Relaxed structures: Rb3K2AgSb2

Films of Rb3K2AgSb2 were cut with (10-10) or (11-20) faces. Each has the bulk's composition, and bare surfaces. Indices refer to the conventional cell of the ordered crystal (R-3m). The in-plane lattice was held at the bulk's, and all atoms relaxed.

The (10-10) surface of Rb3K2AgSb2 (R-3m), 8.7 Å film, relaxed in r2SCAN (VASP):
40
Lattice="6.1037 0 0 0 29.2985 0 0 0 19.9774" pbc="T T F"
Rb 0 4.195 5.098
Rb 3.052 20.263 5.344
Rb 3.052 24.131 6.113
K 3.052 28.092 6.277
Rb 3.052 15.561 6.438
Sb 3.052 2.146 6.5
Ag 3.052 4.728 6.794
Sb 0 21.785 6.979
K 3.052 10.442 7.068
Sb 3.052 7.231 7.445
Ag 0 24.403 7.672
K 0 1.286 8.005
Sb 0 26.999 8.238
K 0 18.608 8.351
Rb 0 13.222 8.638
Rb 0 6.192 8.981
K 3.052 20.992 9.187
Sb 3.052 17.296 9.641
Rb 3.052 25.451 9.915
Rb 3.052 0 9.989
Ag 3.052 14.649 9.989
Rb 3.052 3.847 10.062
Sb 3.052 12.002 10.337
K 3.052 8.307 10.79
Rb 0 23.107 10.996
Rb 0 16.077 11.339
K 0 10.691 11.626
Sb 0 2.299 11.739
K 0 28.012 11.972
Ag 0 4.896 12.305
Sb 3.052 22.068 12.532
K 3.052 18.857 12.909
Sb 0 7.514 12.998
Ag 3.052 24.571 13.184
Rb 3.052 13.737 13.539
Sb 3.052 27.152 13.477
K 3.052 1.206 13.701
Rb 3.052 5.168 13.865
Rb 3.052 9.036 14.633
Rb 0 25.103 14.879

The (10-10) surface of Rb3K2AgSb2 (R-3m), 8.7 Å film, relaxed in PBEsol (VASP):
40
Lattice="6.0425 0 0 0 28.9792 0 0 0 19.9774" pbc="T T F"
Rb 0 4.009 5.115
Rb 3.021 19.974 5.386
Rb 3.021 23.809 6.115
K 3.021 27.757 6.332
Sb 3.021 2.098 6.534
Rb 3.021 15.373 6.484
Ag 3.021 4.666 6.816
Sb 0 21.536 6.972
K 3.021 10.331 7.112
Sb 3.021 7.148 7.493
Ag 0 24.124 7.685
K 0 1.281 8.044
K 0 18.378 8.317
Sb 0 26.698 8.269
Rb 0 13.047 8.66
Rb 0 6.15 8.967
K 3.021 20.776 9.176
Sb 3.021 17.113 9.633
Rb 3.021 25.164 9.908
Rb 3.021 0 9.989
Ag 3.021 14.49 9.989
Rb 3.021 3.815 10.07
Sb 3.021 11.866 10.345
K 3.021 8.203 10.801
Rb 0 22.829 11.01
Rb 0 15.933 11.317
Sb 0 2.281 11.708
K 0 10.601 11.661
K 0 27.699 11.934
Ag 0 4.855 12.292
Sb 3.021 21.831 12.485
K 3.021 18.648 12.866
Sb 0 7.444 13.005
Ag 3.021 24.313 13.161
Sb 3.021 26.882 13.444
Rb 3.021 13.606 13.494
K 3.021 1.222 13.645
Rb 3.021 5.17 13.862
Rb 3.021 9.005 14.591
Rb 0 24.971 14.862

The (11-20) surface of Rb3K2AgSb2 (R-3m), 9.1 Å film, relaxed in r2SCAN (VASP):
24
Lattice="10.3825 0.003 0 -3.5911 9.9433 0 0 0 19.0426" pbc="T T F"
K 0.683 1.762 6.176
K 6.108 8.185 6.176
Ag 5.191 0.001 6.416
Sb 7.671 1.053 6.587
Rb 4.819 3.31 6.584
Rb 1.973 6.636 6.584
Sb -0.88 8.893 6.587
Rb -1.796 4.972 6.651
Rb 0 0 9.521
Rb 3.625 1.14 9.521
K 7.848 2.87 9.521
Sb 0.926 3.963 9.521
Ag 3.396 4.973 9.521
Sb 5.865 5.984 9.521
K -1.057 7.076 9.521
Rb 3.166 8.806 9.521
Rb -1.796 4.972 12.392
Sb 7.671 1.053 12.456
Rb 4.819 3.31 12.459
Rb 1.973 6.636 12.459
Sb -0.88 8.893 12.456
Ag 5.191 0.001 12.626
K 0.683 1.762 12.866
K 6.108 8.185 12.866

The (11-20) surface of Rb3K2AgSb2 (R-3m), 9.1 Å film, relaxed in PBEsol (VASP):
24
Lattice="10.2704 0 0 -3.5551 9.8437 0 0 0 19.0426" pbc="T T F"
K 0.696 1.746 6.203
K 6.019 8.098 6.203
Ag 5.135 0 6.451
Sb 7.592 1.051 6.614
Rb 4.792 3.294 6.618
Rb -1.778 4.922 6.648
Rb 1.923 6.55 6.618
Sb -0.876 8.793 6.614
Rb 0 0 9.521
Rb 3.57 1.116 9.521
K 7.744 2.841 9.521
Sb 0.908 3.911 9.521
Ag 3.358 4.922 9.521
Sb 5.807 5.933 9.521
K -1.029 7.003 9.521
Rb 3.145 8.727 9.521
Sb 7.592 1.051 12.429
Rb 4.792 3.294 12.424
Rb -1.778 4.922 12.394
Rb 1.923 6.55 12.424
Sb -0.876 8.793 12.429
Ag 5.135 0 12.591
K 0.696 1.746 12.839
K 6.019 8.098 12.839
